Relaxed structures: Cu2Ga2SSe3

One point defect at a time was put into Cu2Ga2SSe3: S vacancy; Ga vacancy; Se vacancy (site 1 of 2). The perfect cell has 32 atoms. Its lattice was held, and the atoms relaxed.

Cu2Ga2SSe3 (C2), relaxed in PBE (GPAW):
{"group": "C2", "cell": {"a": 12.438, "b": 5.62, "c": 5.604, "beta": 116.47}, "sites": [["Cu", "4c", 0.1178, 0.1359, 0.3517], ["Ga", "4c", 0.1235, 0.6168, 0.8783], ["S", "2a", 0, 0.3746, 0], ["Se", "2b", 0, 0.8783, 0.5], ["Se", "4c", 0.2498, 0.3709, 0.7407]]}

A neutral S vacancy in Cu2Ga2SSe3 (C2), 32-atom cell, relaxed in PBE (GPAW):
{"group": "C2", "cell": {"a": 11.208, "b": 11.241, "c": 12.438, "beta": 116.47}, "sites": [["Cu", "4c", 0.1703, 0.9334, 0.1261], ["Cu", "4c", 0.1783, 0.4267, 0.1122], ["Cu", "4c", 0.1852, 0.6712, 0.6243], ["Cu", "4c", 0.2327, 0.2229, 0.6556], ["Ga", "4c", 0.0383, 0.9441, 0.4083], ["Ga", "4c", 0.0569, 0.184, 0.8736], ["Ga", "4c", 0.064, 0.6918, 0.8765], ["Ga", "4c", 0.0652, 0.4427, 0.3798], ["S", "2a", 0, 0.3059, 0], ["S", "2a", 0, 0.8111, 0], ["S", "2b", 0, 0.5629, 0.5], ["Se", "4c", 0.1174, 0.0519, 0.2655], ["Se", "4c", 0.1251, 0.3194, 0.7542], ["Se", "4c", 0.1277, 0.561, 0.2442], ["Se", "4c", 0.134, 0.8092, 0.7483], ["Se", "4c", 0.2439, 0.8129, 0.5036], ["Se", "4c", 0.2472, 0.0575, 0.004]]}

A neutral Ga vacancy in Cu2Ga2SSe3 (C2), 32-atom cell, relaxed in PBE (GPAW):
31
Lattice="2.5097 5.6204 -5.0107 -2.5097 5.6204 5.0107 12.4382 0 0.0299" pbc="T T T"
Ga 6.95 6.361 -4.297
Se 4.996 4.912 -3.71
Cu 9.475 3.577 -3.156
Cu 3.116 6.399 -3.235
Se 1.275 4.961 -2.506
Se 7.523 7.7 -2.366
Cu 5.707 9.151 -1.785
Cu 5.617 3.581 -1.73
Cu 11.818 6.325 -1.729
Se 3.753 2.068 -1.296
Se 9.891 5.005 -1.265
Se 3.778 7.7 -1.267
Ga 1.841 3.47 -0.602
Ga 1.843 9.094 -0.614
S 12.437 2.093 0.021
S 6.216 4.884 -0.004
S 12.424 7.733 0.022
S 6.229 10.53 0.036
Ga 10.569 3.524 0.509
Ga 4.446 6.189 0.623
Ga 10.513 9.052 0.678
Se 8.659 7.623 1.218
Se 8.683 2.115 1.317
Se 2.438 4.896 1.332
Cu 6.667 3.564 1.757
Cu 0.555 6.381 1.766
Se 11.154 4.93 2.512
Se 4.977 7.749 2.505
Cu 9.327 6.45 3.196
Se 7.471 4.891 3.732
Ga 5.554 6.287 4.424

A neutral Se vacancy (site 1 of 2) in Cu2Ga2SSe3 (C2), 32-atom cell, relaxed in PBE (GPAW):
{"group": "C2", "cell": {"a": 11.208, "b": 11.241, "c": 12.438, "beta": 116.47}, "sites": [["Cu", "4c", 0.0595, 0.1806, 0.8722], ["Cu", "4c", 0.0768, 0.9417, 0.375], ["Cu", "4c", 0.0805, 0.6848, 0.888], ["Cu", "4c", 0.0902, 0.3992, 0.354], ["Ga", "4c", 0.1318, 0.6899, 0.5891], ["Ga", "4c", 0.1895, 0.9483, 0.1262], ["Ga", "4c", 0.1902, 0.1906, 0.6208], ["Ga", "4c", 0.1925, 0.4402, 0.1248], ["S", "4c", 0.2402, 0.8109, 0.4958], ["S", "4c", 0.2426, 0.0658, 0.9941], ["Se", "2a", 0, 0.3116, 0], ["Se", "2a", 0, 0.817, 0], ["Se", "2b", 0, 0.0604, 0.5], ["Se", "4c", 0.1133, 0.818, 0.7489], ["Se", "4c", 0.1167, 0.5654, 0.247], ["Se", "4c", 0.124, 0.3128, 0.7499], ["Se", "4c", 0.1504, 0.0769, 0.2658]]}
